Computed properties of SnPbZn2SeTe3 (Pm)

This crystal was modelled from Pb2Cd2SeTe3 (Pm; itself made from PbTe by substitution) by replacing 50% of the Pb by Sn in an ordered pattern, then replacing Cd by Zn.

Method
The geometry is from HSE06 (our DFT code, 420 eV cutoff) under symmetry constraints. Values from r2SCAN (our DFT code), the machine-learned potential SevenNet-l3i5 and r2SCAN+rVV10 (our DFT code) follow a separate relaxation.

Computing times, on virtual CPUs of a shared Intel Xeon server
Method | k-points | One run
HSE06 (our DFT code) | 4×6×4 | 2.9 min on 4 CPUs
r2SCAN (our DFT code) | 4×6×4 | 3.6 min on 1 CPU
r2SCAN+rVV10 (our DFT code) | 4×6×4 | 1.8 min on 1 CPU
r2SCAN50+SOC (our DFT code) | 3×4×3 | 6.6 min on 16 CPUs
SevenNet-l3i5 | n/a | under 1 s on 1 CPU
One run is the wall time to compute the 8-atom cell from scratch, at fixed geometry with those k-points, plus any analysis of its bands, orbitals and charges, which differs between methods. Semilocal runs correct the energies, forces and stresses of r2SCAN50+SOC (our DFT code) for a coarse k-mesh, and a single run's time leaves them out.

Spin-orbit coupling is left out of the properties listed below, though the crystal holds Pb and Te.

Structure
The crystal is monoclinic (Pm). Its primitive cell in POSCAR format:
SnPbZn2SeTe3
1.0
7.291 0 1.1707
0 4.2605 0
1.1242 0 8.2705
Se Zn Te Sn Pb
1 2 3 1 1
Direct
0.9892 0.5 0.6705
0.8644 0 0.5835
0.3383 0.5 0.5655
0.9626 0 0.2385
0.4813 0 0.6792
0.4646 0.5 0.2236
0.7049 0 0.0319
0.1947 0.5 0.0072

Sn has 3 Te at 2.91 to 2.93 Å.

Stability
At 0 K, PBEsol in our DFT code finds no imaginary vibration at the zone centre.

Properties
Property | HSE06 | r2SCAN | SevenNet-l3i5 | r2SCAN+rVV10
Band gap (eV) | 0.81 | 0.52 | n/a | 0.39
Formation energy (eV/atom) | −0.453 | −0.441 | −0.380 | −0.419
Volume per atom (Å³) | 31.41 | 31.28 | 31.77 | 30.53
Bulk modulus (GPa) | n/a | n/a | 34 | n/a
Harmonic-mean electron mass (m_e) | n/a | 0.252 | n/a | 0.236
Harmonic-mean hole mass (m_e) | n/a | 0.32 | n/a | 0.30
Shear modulus (GPa) | n/a | n/a | 11 | n/a

In HSE06 the gap is indirect. Local-orbital LDA in the program CP2K disagrees on the band gap, giving 0.05 eV. PBEsol in our DFT code disagrees on the band gap, giving 0.11 eV.